Relaxed structures: Li2MnZrSe4

In Li2MnZrSe4, the spins of the Mn atoms were started parallel, alternating in sign from one plane of Mn to the next, or absent. Indices refer to the conventional cell of the ordered crystal (P2/m). On the hexagonal axes of the simpler crystal in which Mn and Zr aren't told apart, (001) is of the type {0001} and (010) is of the type {11-20}. The atoms, the lattice and the sizes of the moments relaxed in each state.

Li2MnZrSe4 (P2/m), spins ferromagnetic, relaxed in PBEsol (GPAW):
{"group": "P2/m", "cell": {"a": 6.571, "b": 3.756, "c": 6.692, "beta": 109.16}, "sites": [["Li", "1a", 0, 0, 0], ["Li", "1e", 0.5, 0.5, 0], ["Mn", "1f", 0, 0.5, 0.5], ["Se", "2m", 0.2395, 0, 0.7356], ["Se", "2n", 0.2518, 0.5, 0.2511], ["Zr", "1g", 0.5, 0, 0.5]]}

Li2MnZrSe4 (P2/m), spins alternating (001) planes, relaxed in r2SCAN (VASP):
{"group": "P2/m", "cell": {"a": 6.676, "b": 3.848, "c": 12.936, "beta": 99.97}, "sites": [["Li", "2m", 0.2498, 0, 0.2499], ["Li", "2n", 0.25, 0.5, 0.75], ["Mn", "1b", 0, 0.5, 0], ["Mn", "1h", 0.5, 0.5, 0.5], ["Se", "2m", 0.1278, 0, 0.8815], ["Se", "2m", 0.3722, 0, 0.6185], ["Se", "2n", 0.1193, 0.5, 0.3765], ["Se", "2n", 0.3807, 0.5, 0.1235], ["Zr", "1c", 0, 0, 0.5], ["Zr", "1d", 0.5, 0, 0]]}

Li2MnZrSe4 (P2/m), spins alternating (001) planes, relaxed in PBEsol (GPAW):
{"group": "P2/m", "cell": {"a": 6.588, "b": 3.759, "c": 6.698, "beta": 109.23}, "sites": [["Li", "1a", 0, 0, 0], ["Li", "1e", 0.5, 0.5, 0], ["Mn", "1f", 0, 0.5, 0.5], ["Se", "2m", 0.24, 0, 0.7351], ["Se", "2n", 0.2527, 0.5, 0.251], ["Zr", "1g", 0.5, 0, 0.5]]}

Li2MnZrSe4 (P2/m), spins alternating (010) planes, relaxed in r2SCAN (VASP):
{"group": "P2/m", "cell": {"a": 6.663, "b": 7.704, "c": 6.742, "beta": 109.2}, "sites": [["Li", "1d", 0.5, 0, 0], ["Li", "1e", 0.5, 0.5, 0], ["Li", "2i", 0, 0.2504, 0], ["Mn", "1c", 0, 0, 0.5], ["Mn", "1f", 0, 0.5, 0.5], ["Se", "2m", 0.2565, 0, 0.2534], ["Se", "2n", 0.2566, 0.5, 0.2534], ["Se", "4o", 0.2464, 0.25, 0.7372], ["Zr", "2l", 0.5, 0.2499, 0.5]]}

Li2MnZrSe4 (P2/m), spins alternating (010) planes, relaxed in PBEsol (GPAW):
{"group": "P2/m", "cell": {"a": 6.568, "b": 3.76, "c": 6.693, "beta": 109.5}, "sites": [["Li", "1a", 0, 0, 0], ["Li", "1e", 0.5, 0.5, 0], ["Mn", "1f", 0, 0.5, 0.5], ["Se", "2m", 0.2391, 0, 0.7348], ["Se", "2n", 0.2514, 0.5, 0.251], ["Zr", "1g", 0.5, 0, 0.5]]}

Li2MnZrSe4 (P2/m), spins alternating (100) planes, relaxed in r2SCAN (VASP):
{"group": "P2/m", "cell": {"a": 6.674, "b": 3.849, "c": 6.747, "beta": 109.23}, "sites": [["Li", "1a", 0, 0, 0], ["Li", "1e", 0.5, 0.5, 0], ["Mn", "1f", 0, 0.5, 0.5], ["Se", "2m", 0.2464, 0, 0.7369], ["Se", "2n", 0.2571, 0.5, 0.2532], ["Zr", "1g", 0.5, 0, 0.5]]}

Li2MnZrSe4 (P2/m), spins alternating (100) planes, relaxed in PBEsol (GPAW):
{"group": "P2/m", "cell": {"a": 6.591, "b": 3.748, "c": 6.707, "beta": 109.33}, "sites": [["Li", "1a", 0, 0, 0], ["Li", "1e", 0.5, 0.5, 0], ["Mn", "1f", 0, 0.5, 0.5], ["Se", "2m", 0.2386, 0, 0.7338], ["Se", "2n", 0.2529, 0.5, 0.2507], ["Zr", "1g", 0.5, 0, 0.5]]}

Li2MnZrSe4 (P2/m), no spin, relaxed in r2SCAN (VASP):
{"group": "P2/m", "cell": {"a": 6.247, "b": 3.744, "c": 6.775, "beta": 108.47}, "sites": [["Li", "1a", 0, 0, 0], ["Li", "1e", 0.5, 0.5, 0], ["Mn", "1f", 0, 0.5, 0.5], ["Se", "2m", 0.2224, 0, 0.7276], ["Se", "2n", 0.2376, 0.5, 0.2572], ["Zr", "1g", 0.5, 0, 0.5]]}

Li2MnZrSe4 (P2/m), no spin, relaxed in PBEsol (GPAW):
{"group": "P2/m", "cell": {"a": 6.1, "b": 3.673, "c": 6.793, "beta": 108.34}, "sites": [["Li", "1a", 0, 0, 0], ["Li", "1e", 0.5, 0.5, 0], ["Mn", "1f", 0, 0.5, 0.5], ["Se", "2m", 0.2163, 0, 0.7252], ["Se", "2n", 0.2327, 0.5, 0.2562], ["Zr", "1g", 0.5, 0, 0.5]]}
